Relaxed structures: SnSi3O8

One point defect at a time was put into SnSi3O8: O vacancy (site 3 of 4); Cu interstitial. The perfect cell has 24 atoms. Its lattice was held, and the atoms relaxed.

A neutral O vacancy (site 3 of 4) in SnSi3O8 (C2), 24-atom cell, relaxed in PBE (VASP):
23
Lattice="0 7.3007 0 -7.3307 0 0.0283 3.6376 -3.6503 7.3269" pbc="T T T"
Si -7.242 2.063 0.044
Si -3.821 5.926 0.19
O -6.254 1.058 0.874
O -0.94 2.908 0.966
O -2.813 4.907 0.991
Si -5.534 -0.256 1.552
Si -2.138 3.66 1.803
O 0.624 5.923 1.849
O -3.352 2.611 2.141
O -4.997 0.174 3.056
O -1.553 4.214 3.231
Sn 0.031 5.308 3.621
Sn -3.787 1.562 3.733
O -2.165 0.55 4.154
O 1.399 4.032 4.201
O -0.317 -0.931 5.24
O -4.433 2.298 5.437
Si -1.535 0.112 5.598
Si 1.976 3.638 5.679
O 2.883 -2.449 6.257
O -0.961 1.43 6.357
O -2.666 -0.541 6.564
O 0.783 3.37 6.766

A neutral Cu interstitial in SnSi3O8 (C2), 24-atom cell, spin-polarized, relaxed in PBE (VASP):
25
Lattice="0 7.3007 0 -7.3307 0 0.0283 3.6376 -3.6503 7.3269" pbc="T T T"
Si 0.129 2.194 0.306
O -3.024 4.72 0.592
O -4.786 6.733 0.633
O -0.922 3.192 1.057
O -6.355 1.409 1.481
Si -2.341 3.723 1.67
Si -5.815 -0.101 1.823
O -3.313 2.421 1.965
O 0.347 6.137 2.09
O -2.151 4.522 3.107
O -4.936 0.091 3.223
Cu -3.679 -1.656 3.685
Sn -3.679 1.562 3.685
Sn -0.014 4.868 3.671
O -2.423 0.091 4.147
O -5.207 4.522 4.263
O -0.374 -1.163 5.251
O -4.046 2.421 5.404
Si -1.543 -0.101 5.547
Si 2.313 3.723 5.671
O -1.003 1.409 5.888
O 0.894 3.192 6.284
O 2.997 -2.581 6.749
O -2.572 -0.567 6.736
Si -0.156 2.194 7.035
